Relaxed structures: MgZn3S2TeSe

In MgZn3S2TeSe, every Zn atom was replaced by Cu, Cd or Hg. Each began in the structure of MgZn3S2TeSe, and the atoms and the lattice relaxed within its symmetry.

MgZn3S2TeSe (Pm), relaxed in r2SCAN (VASP):
{"group": "Pm", "cell": {"a": 6.531, "b": 4.032, "c": 7.067, "beta": 90.15}, "sites": [["Mg", "1a", 0.4554, 0, 0.3458], ["S", "1a", 0.3799, 0, 0.6861], ["S", "1b", 0.8803, 0.5, 0.8275], ["Se", "1b", 0.3723, 0.5, 0.1434], ["Te", "1a", 0.8793, 0, 0.3418], ["Zn", "1a", 0.0175, 0, 0.6936], ["Zn", "1b", 0.5163, 0.5, 0.8228], ["Zn", "1b", 0.9989, 0.5, 0.1391]]}

MgCu3S2TeSe (Pm), relaxed in PBEsol (VASP):
{"group": "Pm", "cell": {"a": 6.402, "b": 3.769, "c": 6.829, "beta": 92.34}, "sites": [["Cu", "1a", 0.0147, 0, 0.7074], ["Cu", "1b", 0.0101, 0.5, 0.1167], ["Cu", "1b", 0.5191, 0.5, 0.8137], ["Mg", "1a", 0.4541, 0, 0.3666], ["S", "1a", 0.3634, 0, 0.7035], ["S", "1b", 0.866, 0.5, 0.8173], ["Se", "1b", 0.3756, 0.5, 0.1335], ["Te", "1a", 0.897, 0, 0.3412]]}

MgCd3S2TeSe (Pm), relaxed in PBEsol (VASP):
{"group": "Pm", "cell": {"a": 6.932, "b": 4.269, "c": 7.387, "beta": 90.1}, "sites": [["Cd", "1a", 0.0175, 0, 0.3141], ["Cd", "1b", 0.0019, 0.5, 0.8541], ["Cd", "1b", 0.5147, 0.5, 0.1765], ["Mg", "1a", 0.4585, 0, 0.6554], ["S", "1a", 0.3841, 0, 0.3284], ["S", "1b", 0.8823, 0.5, 0.1743], ["Se", "1b", 0.3807, 0.5, 0.8378], ["Te", "1a", 0.8602, 0, 0.6594]]}

MgHg3S2TeSe (Pm), relaxed in PBEsol (VASP):
{"group": "Pm", "cell": {"a": 6.996, "b": 4.301, "c": 7.383, "beta": 90.11}, "sites": [["Hg", "1a", 0.018, 0, 0.3214], ["Hg", "1b", 0.0035, 0.5, 0.8513], ["Hg", "1b", 0.5207, 0.5, 0.1764], ["Mg", "1a", 0.4537, 0, 0.6531], ["S", "1a", 0.3835, 0, 0.3258], ["S", "1b", 0.885, 0.5, 0.1748], ["Se", "1b", 0.3812, 0.5, 0.8345], ["Te", "1a", 0.8543, 0, 0.6627]]}

MgCd3S2TeSe (Pm), held on the lattice of MgZn3S2TeSe, relaxed in r2SCAN (VASP):
{"group": "Pm", "cell": {"a": 6.531, "b": 4.032, "c": 7.067, "beta": 90.16}, "sites": [["Cd", "1a", 0.0252, 0, 0.7385], ["Cd", "1b", 0.0123, 0.5, 0.2], ["Cd", "1b", 0.5264, 0.5, 0.7632], ["Mg", "1a", 0.4493, 0, 0.298], ["S", "1a", 0.3747, 0, 0.6249], ["S", "1b", 0.8785, 0.5, 0.8741], ["Se", "1b", 0.3885, 0.5, 0.1118], ["Te", "1a", 0.8449, 0, 0.3895]]}

MgCd3S2TeSe (Pm), held on the lattice of MgZn3S2TeSe, relaxed in PBEsol (VASP):
{"group": "Pm", "cell": {"a": 6.475, "b": 4.007, "c": 7.051, "beta": 90.18}, "sites": [["Cd", "1a", 0.0277, 0, 0.7513], ["Cd", "1b", 0.0159, 0.5, 0.2115], ["Cd", "1b", 0.5337, 0.5, 0.7472], ["Mg", "1a", 0.4467, 0, 0.2888], ["S", "1a", 0.3707, 0, 0.6185], ["S", "1b", 0.8759, 0.5, 0.8852], ["Se", "1b", 0.3865, 0.5, 0.0969], ["Te", "1a", 0.8428, 0, 0.4008]]}
